Relaxed structures: BaMg4GeSi2

In BaMg4GeSi2, every Mg atom was replaced by Al, Zn or In. Each began in the structure of BaMg4GeSi2, and the atoms and the lattice relaxed within its symmetry.

BaMg4GeSi2 (P4/mmm), relaxed in WC (Quantum ESPRESSO):
{"group": "P4/mmm", "cell": {"a": 4.599, "c": 8.571}, "sites": [["Ba", "1a", 0, 0, 0], ["Ge", "1b", 0, 0, 0.5], ["Mg", "4i", 0, 0.5, 0.3161], ["Si", "2h", 0.5, 0.5, 0.1412]]}

BaMg4GeSi2 (P4/mmm), relaxed in SG4 (VASP):
{"group": "P4/mmm", "cell": {"a": 4.582, "c": 8.547}, "sites": [["Ba", "1a", 0, 0, 0], ["Ge", "1b", 0, 0, 0.5], ["Mg", "4i", 0, 0.5, 0.3162], ["Si", "2h", 0.5, 0.5, 0.1406]]}

BaMg4GeSi2 (P4/mmm), relaxed in HISS+SOC (our DFT code):
{"group": "P4/mmm", "cell": {"a": 4.606, "c": 8.6}, "sites": [["Ba", "1a", 0, 0, 0], ["Ge", "1b", 0, 0, 0.5], ["Mg", "4i", 0, 0.5, 0.316], ["Si", "2h", 0.5, 0.5, 0.1415]]}

BaMg4GeSi2 (P4/mmm), relaxed in HSE06 (our DFT code):
{"group": "P4/mmm", "cell": {"a": 4.613, "c": 8.616}, "sites": [["Ba", "1a", 0, 0, 0], ["Ge", "1b", 0, 0, 0.5], ["Mg", "4i", 0, 0.5, 0.3161], ["Si", "2h", 0.5, 0.5, 0.1417]]}

BaMg4GeSi2 (P4/mmm), relaxed in optB88-vdW (CP2K):
{"group": "P4/mmm", "cell": {"a": 4.665, "c": 8.674}, "sites": [["Ba", "1a", 0, 0, 0], ["Ge", "1b", 0, 0, 0.5], ["Mg", "4i", 0, 0.5, 0.3164], ["Si", "2h", 0.5, 0.5, 0.1425]]}

BaAl4GeSi2 (P4/mmm), relaxed in SG4 (VASP):
{"group": "P4/mmm", "cell": {"a": 4.063, "c": 10.077}, "sites": [["Al", "4i", 0, 0.5, 0.3266], ["Ba", "1a", 0, 0, 0], ["Ge", "1b", 0, 0, 0.5], ["Si", "2h", 0.5, 0.5, 0.1782]]}

BaAl4GeSi2 (P4/mmm), relaxed in r2SCAN (our DFT code):
{"group": "P4/mmm", "cell": {"a": 4.088, "c": 10.347}, "sites": [["Al", "4i", 0, 0.5, 0.3309], ["Ba", "1a", 0, 0, 0], ["Ge", "1b", 0, 0, 0.5], ["Si", "2h", 0.5, 0.5, 0.1894]]}

BaAl4GeSi2 (P4/mmm), relaxed in HSE06 (our DFT code):
{"group": "P4/mmm", "cell": {"a": 4.109, "c": 10.223}, "sites": [["Al", "4i", 0, 0.5, 0.3306], ["Ba", "1a", 0, 0, 0], ["Ge", "1b", 0, 0, 0.5], ["Si", "2h", 0.5, 0.5, 0.1888]]}

BaAl4GeSi2 (P4/mmm), relaxed in optB88-vdW (CP2K):
{"group": "P4/mmm", "cell": {"a": 4.118, "c": 10.447}, "sites": [["Al", "4i", 0, 0.5, 0.3289], ["Ba", "1a", 0, 0, 0], ["Ge", "1b", 0, 0, 0.5], ["Si", "2h", 0.5, 0.5, 0.1871]]}

BaZn4GeSi2 (P4/mmm), relaxed in WC (Quantum ESPRESSO):
{"group": "P4/mmm", "cell": {"a": 4.45, "c": 7.649}, "sites": [["Ba", "1a", 0, 0, 0], ["Ge", "1b", 0, 0, 0.5], ["Si", "2h", 0.5, 0.5, 0.159], ["Zn", "4i", 0, 0.5, 0.3221]]}

BaZn4GeSi2 (P4/mmm), relaxed in SG4 (VASP):
{"group": "P4/mmm", "cell": {"a": 4.422, "c": 7.668}, "sites": [["Ba", "1a", 0, 0, 0], ["Ge", "1b", 0, 0, 0.5], ["Si", "2h", 0.5, 0.5, 0.1575], ["Zn", "4i", 0, 0.5, 0.3212]]}

BaZn4GeSi2 (P4/mmm), relaxed in r2SCAN (our DFT code):
{"group": "P4/mmm", "cell": {"a": 4.467, "c": 7.749}, "sites": [["Ba", "1a", 0, 0, 0], ["Ge", "1b", 0, 0, 0.5], ["Si", "2h", 0.5, 0.5, 0.1582], ["Zn", "4i", 0, 0.5, 0.3219]]}

BaZn4GeSi2 (P4/mmm), relaxed in HISS+SOC (our DFT code):
{"group": "P4/mmm", "cell": {"a": 4.434, "c": 7.897}, "sites": [["Ba", "1a", 0, 0, 0], ["Ge", "1b", 0, 0, 0.5], ["Si", "2h", 0.5, 0.5, 0.1539], ["Zn", "4i", 0, 0.5, 0.3192]]}

BaZn4GeSi2 (P4/mmm), relaxed in HSE06 (our DFT code):
{"group": "P4/mmm", "cell": {"a": 4.464, "c": 7.898}, "sites": [["Ba", "1a", 0, 0, 0], ["Ge", "1b", 0, 0, 0.5], ["Si", "2h", 0.5, 0.5, 0.154], ["Zn", "4i", 0, 0.5, 0.3193]]}

BaZn4GeSi2 (P4/mmm), relaxed in optB88-vdW (CP2K):
{"group": "P4/mmm", "cell": {"a": 4.584, "c": 7.772}, "sites": [["Ba", "1a", 0, 0, 0], ["Ge", "1b", 0, 0, 0.5], ["Si", "2h", 0.5, 0.5, 0.1574], ["Zn", "4i", 0, 0.5, 0.3213]]}

BaIn4GeSi2 (P4/mmm), relaxed in SG4 (VASP):
{"group": "P4/mmm", "cell": {"a": 4.542, "c": 9.698}, "sites": [["Ba", "1a", 0, 0, 0], ["Ge", "1b", 0, 0, 0.5], ["In", "4i", 0, 0.5, 0.3039], ["Si", "2h", 0.5, 0.5, 0.1213]]}

BaIn4GeSi2 (P4/mmm), relaxed in HSE06 (our DFT code):
{"group": "P4/mmm", "cell": {"a": 4.592, "c": 9.839}, "sites": [["Ba", "1a", 0, 0, 0], ["Ge", "1b", 0, 0, 0.5], ["In", "4i", 0, 0.5, 0.304], ["Si", "2h", 0.5, 0.5, 0.1213]]}

BaIn4GeSi2 (P4/mmm), relaxed in optB88-vdW (CP2K):
{"group": "P4/mmm", "cell": {"a": 4.714, "c": 9.915}, "sites": [["Ba", "1a", 0, 0, 0], ["Ge", "1b", 0, 0, 0.5], ["In", "4i", 0, 0.5, 0.3033], ["Si", "2h", 0.5, 0.5, 0.1184]]}

BaIn4GeSi2 (P4/mmm), held on the lattice of BaMg4GeSi2, relaxed in PBEsol (our DFT code):
{"group": "P4/mmm", "cell": {"a": 4.591, "c": 8.556}, "sites": [["Ba", "1a", 0, 0, 0], ["Ge", "1b", 0, 0, 0.5], ["In", "4i", 0, 0.5, 0.3122], ["Si", "2h", 0.5, 0.5, 0.1337]]}

BaIn4GeSi2 (P4/mmm), held on the lattice of BaMg4GeSi2, relaxed in SG4 (VASP):
{"group": "P4/mmm", "cell": {"a": 4.582, "c": 8.547}, "sites": [["Ba", "1a", 0, 0, 0], ["Ge", "1b", 0, 0, 0.5], ["In", "4i", 0, 0.5, 0.3125], ["Si", "2h", 0.5, 0.5, 0.1338]]}

BaIn4GeSi2 (P4/mmm), held on the lattice of BaMg4GeSi2, relaxed in r2SCAN (our DFT code):
{"group": "P4/mmm", "cell": {"a": 4.616, "c": 8.62}, "sites": [["Ba", "1a", 0, 0, 0], ["Ge", "1b", 0, 0, 0.5], ["In", "4i", 0, 0.5, 0.3135], ["Si", "2h", 0.5, 0.5, 0.1332]]}

BaIn4GeSi2 (P4/mmm), held on the lattice of BaMg4GeSi2, relaxed in HSE06 (our DFT code):
{"group": "P4/mmm", "cell": {"a": 4.614, "c": 8.616}, "sites": [["Ba", "1a", 0, 0, 0], ["Ge", "1b", 0, 0, 0.5], ["In", "4i", 0, 0.5, 0.3103], ["Si", "2h", 0.5, 0.5, 0.1321]]}

BaIn4GeSi2 (P4/mmm), held on the lattice of BaMg4GeSi2, relaxed in optB88-vdW (CP2K):
{"group": "P4/mmm", "cell": {"a": 4.665, "c": 8.674}, "sites": [["Ba", "1a", 0, 0, 0], ["Ge", "1b", 0, 0, 0.5], ["In", "4i", 0, 0.5, 0.3106], ["Si", "2h", 0.5, 0.5, 0.1315]]}
